Relaxed structures: MnV2S6

In MnV2S6, every Mn atom was replaced by Fe or Co. Each began in the structure of MnV2S6, and the atoms and the lattice relaxed within its symmetry.

MnV2S6 (C2/m), spin-polarized, relaxed in r2SCAN+D3(BJ) (doubtful):
{"group": "C2/m", "cell": {"a": 15.034, "b": 3.258, "c": 6.969, "beta": 107.25}, "sites": [["Mn", "2a", 0, 0, 0], ["S", "4i", 0.0059, 0.5, 0.2403], ["S", "4i", 0.1626, 0, 0.0964], ["S", "4i", 0.1657, 0, 0.587], ["V", "4i", 0.1742, 0.5, 0.349]]}

FeV2S6 (C2/m), relaxed in rVV10:
{"group": "C2/m", "cell": {"a": 14.955, "b": 3.235, "c": 6.94, "beta": 110.02}, "sites": [["Fe", "2a", 0, 0, 0], ["S", "4i", 0.0081, 0.5, 0.7656], ["S", "4i", 0.163, 0, 0.0696], ["S", "4i", 0.1727, 0, 0.5643], ["V", "4i", 0.1466, 0.5, 0.2953]]}

CoV2S6 (C2/m), spin-polarized, unstable to distortion according to a learned potential, relaxed in rVV10:
{"group": "C2/m", "cell": {"a": 13.109, "b": 3.267, "c": 7.856, "beta": 107.37}, "sites": [["Co", "2a", 0, 0, 0], ["S", "4i", 0.038, 0.5, 0.818], ["S", "4i", 0.1461, 0, 0.5308], ["S", "4i", 0.1827, 0, 0.133], ["V", "4i", 0.1361, 0.5, 0.3124]]}

CoV2S6 (C2/m), spin-polarized, unstable to distortion according to a learned potential, relaxed in r2SCAN+D3(BJ):
{"group": "C2/m", "cell": {"a": 12.921, "b": 3.226, "c": 7.84, "beta": 108.49}, "sites": [["Co", "2a", 0, 0, 0], ["S", "4i", 0.0361, 0.5, 0.8208], ["S", "4i", 0.1464, 0, 0.53], ["S", "4i", 0.1835, 0, 0.1339], ["V", "4i", 0.1406, 0.5, 0.3146]]}

CoV2S6 (C2/m), held on the lattice of MnV2S6, spin-polarized, relaxed in rVV10:
{"group": "C2/m", "cell": {"a": 14.987, "b": 3.227, "c": 7.036, "beta": 109.76}, "sites": [["Co", "2a", 0, 0, 0], ["S", "4i", 0.012, 0.5, 0.7738], ["S", "4i", 0.163, 0, 0.0883], ["S", "4i", 0.1702, 0, 0.5701], ["V", "4i", 0.1442, 0.5, 0.3141]]}

CoV2S6 (C2/m), held on the lattice of MnV2S6, spin-polarized, relaxed in r2SCAN+D3(BJ):
{"group": "C2/m", "cell": {"a": 15.04, "b": 3.258, "c": 6.97, "beta": 107.26}, "sites": [["Co", "2a", 0, 0, 0], ["S", "4i", 0.0114, 0.5, 0.7788], ["S", "4i", 0.1592, 0, 0.0912], ["S", "4i", 0.171, 0, 0.5666], ["V", "4i", 0.1417, 0.5, 0.3184]]}
